Relaxed structures: Hf2TiC3

In Hf2TiC3, one Ti atom in 4 was replaced by Mn or Mo. All runs used one cell of 24 atoms, in which the atoms and the lattice relaxed.

Mn substituting for Ti in Hf2TiC3 (P-3m1), 1 in 4, spin-polarized, relaxed in PBEsol (VASP):
{"group": "P-3m1", "cell": {"a": 6.373, "c": 7.733}, "sites": [["C", "1a", 0, 0, 0], ["C", "2d", "1/3", "2/3", 0.3453], ["C", "3e", 0, 0.5, 0], ["C", "6i", 0.1651, 0.3302, 0.6527], ["Hf", "2d", "1/3", "2/3", 0.8257], ["Hf", "6i", 0.1662, 0.3323, 0.1741], ["Mn", "1b", 0, 0, 0.5], ["Ti", "3f", 0, 0.5, 0.5]]}

Mo substituting for Ti in Hf2TiC3 (P-3m1), 1 in 4, relaxed in PBEsol (VASP):
{"group": "P-3m1", "cell": {"a": 6.378, "c": 7.793}, "sites": [["C", "1a", 0, 0, 0], ["C", "2d", "1/3", "2/3", 0.3447], ["C", "3e", 0, 0.5, 0], ["C", "6i", 0.166, 0.3321, 0.6553], ["Hf", "2d", "1/3", "2/3", 0.8261], ["Hf", "6i", 0.1669, 0.3338, 0.1717], ["Mo", "1b", 0, 0, 0.5], ["Ti", "3f", 0, 0.5, 0.5]]}

Mo substituting for Ti in Hf2TiC3 (P-3m1), 1 in 4, relaxed in r2SCAN (VASP):
{"group": "P-3m1", "cell": {"a": 6.421, "c": 7.844}, "sites": [["C", "1a", 0, 0, 0], ["C", "2d", "1/3", "2/3", 0.3435], ["C", "3e", 0, 0.5, 0], ["C", "6i", 0.1659, 0.3319, 0.6562], ["Hf", "2d", "1/3", "2/3", 0.8262], ["Hf", "6i", 0.1669, 0.3339, 0.1714], ["Mo", "1b", 0, 0, 0.5], ["Ti", "3f", 0, 0.5, 0.5]]}
